Sr2Au3Si (Pmm2)

The starting structure is a calculated one from the Alexandria database (agm003411985).

Structure relaxed by r2SCAN in our DFT code. Relaxed separately: the hybrid HSE06 (our DFT code).

Computing times, on virtual CPUs of a shared AMD EPYC server
Method | k-points | One run
r2SCAN (our DFT code) | 9×8×5 | 95 s on 1 CPU
LAK (VASP) | 9×8×5 | not given
rMS-RPBEl (VASP) | 9×8×5 | not given
HSE06 (our DFT code) | 7×7×4 | 2.8 min on 4 CPUs
One run is the wall time to compute the 6-atom cell from scratch, at fixed geometry with those k-points, plus any analysis of its bands, orbitals and charges, which differs between methods.

The plasma energy is the unscreened one, from the bands' slopes on the Fermi surface, which was sampled on a fine grid of its own, and not on the k-mesh. It is not the plasmon's energy, which is shifted by transitions between bands. Among metals that have been measured, Drude fits to optical data mostly come within 10% of such values for simple and noble metals. They are up to about 40% lower for transition metals and their compounds, and lower still for strongly correlated ones. The mean over directions is a root mean square. Spin-orbit coupling can matter with Au: in tests on metals with 5d elements, it lowered the plasma energy by 5% typically and 17% at most. The product ρλ of resistivity and mean free path follows from the Fermi surface alone, which was sampled on a fine grid of its own, and not on the k-mesh. It assumes one mean free path λ for all electrons, and gives neither ρ nor λ by itself. The smaller it is, the less resistivity a thin film's or wire's surfaces add. As a guide to real films it is rough: among metals that have been measured, fits to resistivity against thickness match it for some, and are larger for most, at times tenfold. The mean over directions is a harmonic one. Spin-orbit coupling can matter with Au: in tests on W and Pt, it raised ρλ by 10 to 25%. HSE06 tends to make a metal's bands too wide and its moments too large, so a GGA is often nearer to measurement.

Formation energy (eV/atom): r2SCAN gives −0.730, HSE06 gives −0.635
Volume per atom (Å³): r2SCAN gives 24.83, HSE06 gives 25.14
Drude plasma energy (mean over directions), in eV: r2SCAN gives 4.21
Resistivity times mean free path, ρλ (mean over directions), in 10⁻¹⁶ Ω m²: r2SCAN gives 19.0

It has no band gap in r2SCAN. It has none in HSE06 either.

At 0 K, PBEsol in our DFT code finds an imaginary vibration in a supercell of 108 atoms, which may only come from too few k-points.

The crystal is orthorhombic, Pmm2 (No. 25), with a = 4.153 Å, b = 4.545 Å, c = 7.895 Å. Its sites are Si 1d (1/2, 1/2, 0.811); Sr 1a (0, 0, 0.001), 1b (0, 1/2, 0.488); Au 1c (1/2, 0, 0.333), 1c (1/2, 0, 0.691), 1d (1/2, 1/2, 0.126).